Relaxed structures: RbLuS2

One point defect at a time was put into RbLuS2: S interstitial; Rb interstitial. The perfect cell has 28 atoms. Its lattice was held, and the atoms relaxed.

RbLuS2 (R-3m), relaxed in r2SCAN (VASP):
{"group": "R-3m", "cell": {"a": 3.979, "c": 22.923}, "sites": [["Lu", "3b", 0, 0, 0.5], ["Rb", "3a", 0, 0, 0], ["S", "6c", 0, 0, 0.2298]]}

A neutral S interstitial in RbLuS2 (R-3m), 28-atom cell, relaxed in r2SCAN (VASP):
29
Lattice="1.9895 5.7431 -7.6411 -3.9789 4.5944 7.6411 5.9684 1.1486 7.6411" pbc="T T T"
S 1.1 6.855 -5.604
S 1.947 5.762 -2.44
Rb 3.749 6.648 -0.2
Rb 1.957 3.402 0.03
Rb 0.068 6.883 0.007
S 5.013 8.002 2.062
S -1.925 8.037 2.323
S 2.149 1.177 2.413
S 3.978 4.606 2.374
S 0.127 4.685 2.425
S 1.969 8.09 2.427
Lu 5.997 5.895 3.649
Lu -1.916 5.809 3.805
Lu -0.012 9.217 3.82
Lu 0.276 2.443 3.931
Lu 4.086 2.392 3.852
Lu 2.063 5.835 3.878
Lu 3.867 9.322 3.967
S -1.859 3.392 5.138
S 6.061 3.558 5.218
S 0.031 6.935 5.322
S 4.048 6.97 5.309
S 1.941 10.413 5.341
S 2.156 3.539 5.372
Rb -3.661 4.421 7.347
Rb 0.147 4.596 7.708
Rb 4.103 4.627 7.694
Rb 2.009 8.05 7.679
S 2.044 5.807 10.07

A neutral S interstitial in RbLuS2 (R-3m), 28-atom cell, relaxed in PBE (GPAW):
29
Lattice="2.001 5.7763 -7.6651 -4.002 4.6211 7.6651 6.003 1.1553 7.6651" pbc="T T T"
S 1.124 6.881 -5.604
S 1.963 5.794 -2.439
Rb 3.799 6.705 -0.22
Rb 1.975 3.421 0.03
Rb 0.062 6.919 0.011
S 5.038 8.029 2.084
S -1.937 8.082 2.334
S 2.149 1.186 2.422
S 4.005 4.634 2.38
S 0.125 4.71 2.437
S 1.988 8.138 2.432
Lu 6.034 5.926 3.671
Lu -1.925 5.844 3.82
Lu -0.016 9.271 3.827
Lu 4.111 2.411 3.856
Lu 2.078 5.87 3.882
Lu 0.275 2.465 3.953
Lu 3.891 9.376 3.98
S -1.874 3.416 5.161
S 6.095 3.577 5.231
S 0.034 6.977 5.332
S 4.068 7.007 5.328
S 1.949 10.471 5.341
S 2.172 3.565 5.382
Rb -3.72 4.458 7.349
Rb 0.143 4.628 7.735
Rb 4.123 4.638 7.723
Rb 2.023 8.097 7.702
S 2.057 5.84 10.104

A neutral S interstitial in RbLuS2 (R-3m), 28-atom cell, relaxed in PBE+D4 (CP2K):
29
Lattice="1.9759 5.704 -7.6314 -3.9518 4.5632 7.6314 5.9277 1.1408 7.6314" pbc="T T T"
S 1.121 6.796 -5.575
S 1.929 5.722 -2.427
Rb 3.738 6.624 -0.214
Rb 1.949 3.379 0.033
Rb 0.057 6.834 0.017
S 4.973 7.929 2.071
S -1.916 7.977 2.321
S 2.133 1.176 2.409
S 0.118 4.642 2.426
S 3.951 4.573 2.363
S 1.955 8.038 2.42
Lu 5.962 5.845 3.644
Lu 4.072 2.382 3.846
Lu -1.906 5.759 3.809
Lu -0.025 9.17 3.81
Lu 0.281 2.423 3.943
Lu 2.046 5.787 3.859
Lu 3.852 9.257 3.957
S -1.846 3.37 5.144
S 6.022 3.54 5.215
S 0.03 6.893 5.307
S 4.021 6.916 5.296
S 1.922 10.345 5.317
S 2.154 3.522 5.366
Rb -3.674 4.399 7.321
Rb 0.139 4.572 7.698
Rb 4.074 4.593 7.69
Rb 1.996 8 7.66
S 2.034 5.765 10.054

A neutral Rb interstitial in RbLuS2 (R-3m), 28-atom cell, relaxed in r2SCAN (VASP):
{"group": "R3", "cell": {"a": 10.527, "c": 22.923}, "sites": [["Lu", "3a", 0, 0, 0.066], ["Lu", "9b", 0.0453, 0.8103, 0.738], ["Lu", "9b", 0.1426, 0.4268, 0.0691], ["Rb", "3a", 0, 0, 0.2142], ["Rb", "3a", 0, 0, 0.5683], ["Rb", "9b", 0.0306, 0.6056, 0.9085], ["Rb", "9b", 0.1375, 0.4337, 0.57], ["S", "3a", 0, 0, 0.3423], ["S", "3a", 0, 0, 0.8018], ["S", "9b", 0.0449, 0.8091, 0.0072], ["S", "9b", 0.0526, 0.8152, 0.4652], ["S", "9b", 0.1408, 0.4256, 0.7997], ["S", "9b", 0.1417, 0.4329, 0.3402]]}

A neutral Rb interstitial in RbLuS2 (R-3m), 28-atom cell, relaxed in PBE (GPAW):
{"group": "R3", "cell": {"a": 10.588, "c": 22.995}, "sites": [["Lu", "3a", 0, 0, 0.7795], ["Lu", "9b", 0.0454, 0.8104, 0.4524], ["Lu", "9b", 0.1429, 0.4271, 0.7836], ["Rb", "3a", 0, 0, 0.2825], ["Rb", "3a", 0, 0, 0.9277], ["Rb", "9b", 0.0303, 0.6052, 0.6234], ["Rb", "9b", 0.1358, 0.4339, 0.2841], ["S", "3a", 0, 0, 0.0565], ["S", "3a", 0, 0, 0.5161], ["S", "9b", 0.0448, 0.8087, 0.7215], ["S", "9b", 0.0526, 0.815, 0.1796], ["S", "9b", 0.141, 0.4261, 0.5135], ["S", "9b", 0.1418, 0.4328, 0.0548]]}
